Relaxed structures: Ni9GeSb2

The amount of Pt in Ni9GeSb2 was varied, by putting it in place of one Ni atom (site 4 of 4) in cells of 24 and 12 atoms. In each cell the atoms and the lattice relaxed.

Pt substituting for Ni (site 4 of 4) in Ni9GeSb2 (P4/mmm), 5.56% Pt, relaxed in r2SCAN:
24
Lattice="-3.6876 3.665 0 -3.6876 -3.665 0 3.6876 0 10.9349" pbc="T T T"
Pt -3.688 -1.832 1.65
Ni -5.531 0 1.713
Ni -1.844 0 1.713
Ni -3.688 1.832 1.772
Sb -1.808 -1.832 3.642
Ni -3.688 -0.002 3.647
Ni 0 0.002 3.647
Sb -1.88 1.832 3.642
Ni 0 -1.832 5.508
Ni -1.844 0 5.489
Ni 1.844 0 5.489
Ni 0 1.832 5.48
Sb -1.831 -1.832 7.35
Ni -3.688 0.002 7.334
Ni 0 -0.002 7.334
Sb -1.856 1.832 7.35
Ni 0 1.832 9.128
Ni -1.844 0 9.206
Ni 1.844 0 9.206
Ni 0 -1.832 9.26
Ni 0 0.102 10.89
Ge -1.764 1.832 10.876
Ge 1.764 1.832 10.876
Ni 0 3.563 10.89

Pt substituting for Ni (site 4 of 4) in Ni9GeSb2 (P4/mmm), 5.56% Pt, relaxed in PBEsol:
24
Lattice="-3.6755 3.6525 0 -3.6755 -3.6525 0 3.6755 0 10.9039" pbc="T T T"
Pt -3.676 -1.826 1.647
Ni -5.513 0 1.711
Ni -1.838 0 1.711
Ni -3.676 1.826 1.768
Sb -1.801 -1.826 3.632
Ni -3.676 -0.006 3.636
Ni 0 0.006 3.636
Sb -1.875 1.826 3.632
Ni 0 -1.826 5.491
Ni -1.838 0 5.474
Ni 1.838 0 5.474
Ni 0 1.826 5.466
Sb -1.826 -1.826 7.328
Ni -3.676 0.003 7.312
Ni 0 -0.003 7.312
Sb -1.85 1.826 7.328
Ni 0 1.826 9.101
Ni 0 -1.826 9.232
Ni -1.838 0 9.176
Ni 1.838 0 9.176
Ge -1.758 1.826 10.846
Ge 1.758 1.826 10.846
Ni 0 0.096 10.86
Ni 0 3.556 10.86

Pt substituting for Ni (site 4 of 4) in Ni9GeSb2 (P4/mmm), 5.56% Pt, relaxed in HSE06:
24
Lattice="-3.6838 3.6607 0 -3.6838 -3.6607 0 3.6838 0 10.8758" pbc="T T T"
Pt -3.684 -1.83 1.637
Ni -5.526 0 1.706
Ni -1.842 0 1.706
Ni -3.684 1.83 1.783
Sb -1.809 -1.83 3.627
Ni -3.684 -0.001 3.625
Ni 0 0.001 3.625
Sb -1.875 1.83 3.627
Ni 0 -1.83 5.474
Ni -1.842 0 5.46
Ni 1.842 0 5.46
Ni 0 1.83 5.451
Sb -1.827 -1.83 7.311
Ni -3.684 0.003 7.288
Ni 0 -0.003 7.288
Sb -1.857 1.83 7.311
Ni -1.842 0 9.15
Ni 1.842 0 9.15
Ni 0 1.83 9.07
Ni 0 -1.83 9.211
Ni 0 0.113 10.834
Ge -1.758 1.83 10.818
Ge 1.758 1.83 10.818
Ni 0 3.548 10.834

Pt substituting for Ni (site 4 of 4) in Ni9GeSb2 (P4/mmm), 11.1% Pt, relaxed in r2SCAN:
12
Lattice="3.7082 0 0 0 3.6642 0 0 0 11.0784" pbc="T T T"
Ni 1.854 0 1.707
Pt 0 1.832 1.749
Ni 0 0 3.75
Sb 1.854 1.832 3.754
Ni 1.854 0 5.589
Ni 0 1.832 5.597
Ni 0 0 7.435
Sb 1.854 1.832 7.447
Ni 1.854 0 9.299
Ni 0 1.832 9.284
Ni 0 0 10.981
Ge 1.854 1.832 10.958

Pt substituting for Ni (site 4 of 4) in Ni9GeSb2 (P4/mmm), 11.1% Pt, relaxed in PBEsol:
12
Lattice="3.696 0 0 0 3.6518 0 0 0 11.0398" pbc="T T T"
Ni 1.848 0 1.708
Pt 0 1.826 1.743
Ni 0 0 3.731
Sb 1.848 1.826 3.741
Ni 1.848 0 5.568
Ni 0 1.826 5.576
Ni 0 0 7.407
Sb 1.848 1.826 7.42
Ni 1.848 0 9.264
Ni 0 1.826 9.251
Ni 0 0 10.946
Ge 1.848 1.826 10.922

Pt substituting for Ni (site 4 of 4) in Ni9GeSb2 (P4/mmm), 11.1% Pt, relaxed in HSE06:
12
Lattice="3.698 0 0 0 3.6498 0 0 0 11.0627" pbc="T T T"
Ni 1.849 0 1.719
Pt 0 1.825 1.75
Ni 0 0 3.734
Sb 1.849 1.825 3.755
Ni 1.849 0 5.585
Ni 0 1.825 5.586
Ni 0 0 7.42
Sb 1.849 1.825 7.439
Ni 1.849 0 9.273
Ni 0 1.825 9.267
Ge 1.849 1.825 10.943
Ni 0 0 10.969
